Relaxed structures: GaBiS2

In GaBiS2, a fraction x of the Bi atoms was replaced by Sb. Every composition used one cell of 16 atoms with 4 of these sites, and the atoms and the lattice relaxed.

GaBiS2 (R-3m), relaxed in PBEsol (GPAW):
{"group": "R-3m", "cell": {"a": 4.004, "c": 19.371}, "sites": [["Bi", "3a", 0, 0, 0], ["Ga", "3b", 0, 0, 0.5], ["S", "6c", 0, 0, 0.248]]}

Ga4Bi3SbS8 (R-3m), relaxed in PBEsol (GPAW):
{"group": "R-3m", "cell": {"a": 7.968, "c": 19.297}, "sites": [["Bi", "9e", 0, 0.5, 0], ["Ga", "3b", 0, 0, 0.5], ["Ga", "9d", 0, 0.5, 0.5], ["S", "6c", 0, 0, 0.2474], ["S", "18h", 0.0057, 0.5029, 0.7513], ["Sb", "3a", 0, 0, 0]]}

Ga2BiSbS4 (P2/m), relaxed in r2SCAN (VASP):
{"group": "P2/m", "cell": {"a": 6.957, "b": 4.017, "c": 6.962, "beta": 109.47}, "sites": [["Bi", "1f", 0, 0.5, 0.5], ["Ga", "1e", 0.5, 0.5, 0], ["Ga", "1g", 0.5, 0, 0.5], ["S", "2m", 0.247, 0, 0.7545], ["S", "2n", 0.2434, 0.5, 0.2424], ["Sb", "1a", 0, 0, 0]]}

Ga2BiSbS4 (P2/m), relaxed in PBEsol (GPAW):
{"group": "P2/m", "cell": {"a": 6.808, "b": 3.961, "c": 6.866, "beta": 109.62}, "sites": [["Bi", "1f", 0, 0.5, 0.5], ["Ga", "1e", 0.5, 0.5, 0], ["Ga", "1g", 0.5, 0, 0.5], ["S", "2m", 0.2558, 0, 0.7578], ["S", "2n", 0.2519, 0.5, 0.2451], ["Sb", "1a", 0, 0, 0]]}

Ga4BiSb3S8 (R-3m), relaxed in PBEsol (GPAW):
{"group": "R-3m", "cell": {"a": 7.879, "c": 19.176}, "sites": [["Bi", "3a", 0, 0, 0], ["Ga", "3b", 0, 0, 0.5], ["Ga", "9d", 0, 0.5, 0.5], ["S", "6c", 0, 0, 0.25], ["S", "18h", 0.0057, 0.5028, 0.2487], ["Sb", "9e", 0, 0.5, 0]]}

GaSbS2 (R-3m), relaxed in r2SCAN (VASP):
{"group": "R-3m", "cell": {"a": 3.97, "c": 19.518}, "sites": [["Ga", "3b", 0, 0, 0.5], ["S", "6c", 0, 0, 0.2519], ["Sb", "3a", 0, 0, 0]]}

GaSbS2 (R-3m), relaxed in PBEsol (GPAW):
{"group": "R-3m", "cell": {"a": 3.918, "c": 19.11}, "sites": [["Ga", "3b", 0, 0, 0.5], ["S", "6c", 0, 0, 0.2494], ["Sb", "3a", 0, 0, 0]]}
